BaCa4Se5 (C2/m)

BaCa4Se5 was modelled from BaCa4Te5 (C2/m) by replacing Te by Se.

Structure relaxed by HSE06 in our DFT code. Also run on that structure: r2SCAN+SOC (our DFT code). Relaxed separately: r2SCAN (our DFT code) and the machine-learned potential PET-OMAD-S.

Computing times, on virtual CPUs of a shared AMD EPYC server
Method | k-points | One run
HSE06 (our DFT code) | 6×6×6 | 61 s on 12 CPUs
r2SCAN (our DFT code) | 6×6×6 | 3.8 min on 1 CPU
r2SCAN+SOC (our DFT code) | 6×6×6 | 1.8 min on 6 CPUs
M08-SO (VASP) | 3×3×3 | not given
PET-OMAD-S | n/a | under 1 s on 1 CPU
One run is the wall time to compute the 10-atom cell from scratch, at fixed geometry with those k-points, plus any analysis of its bands, orbitals and charges, which differs between methods.

The crystal is monoclinic, C2/m (No. 12), with a = 14.278 Å, b = 4.297 Å, c = 10.580 Å, β = 119.5°. Its sites are Ca 4i (0.1999, 0, 0.7923), 4i (0.5978, 0, 0.4021); Se 2c (0, 0, 1/2), 4i (0.2057, 0, 0.3136), 4i (0.3910, 0, 0.1106); Ba 2a (0, 0, 0). Ba has 6 Se at 3.17 to 3.19 Å; Ca has 6 Se at 2.94 to 3.12 Å.

At 0 K, PBEsol in our DFT code finds no imaginary vibration at the zone centre.

Property | Method and value
Band gap (eV) | HSE06 gives 2.89, r2SCAN gives 2.42, r2SCAN+SOC gives 2.30
Formation energy (eV/atom) | HSE06 gives −2.194, r2SCAN gives −2.300, PET-OMAD-S gives −2.015
Volume per atom (Å³) | HSE06 gives 28.26, r2SCAN gives 28.22, PET-OMAD-S gives 27.23
Bulk modulus (GPa) | PET-OMAD-S gives 46
Harmonic-mean hole mass (m_e) | r2SCAN gives 0.45

In HSE06 the gap is indirect. M08-SO typically makes a semiconductor's gap 1.7 eV too wide. The hybrid M08-SO in the program VASP disagrees on the band gap, giving 4.68 eV. AK13 in the program VASP disagrees on the harmonic-mean hole mass, giving 0.64 m_e.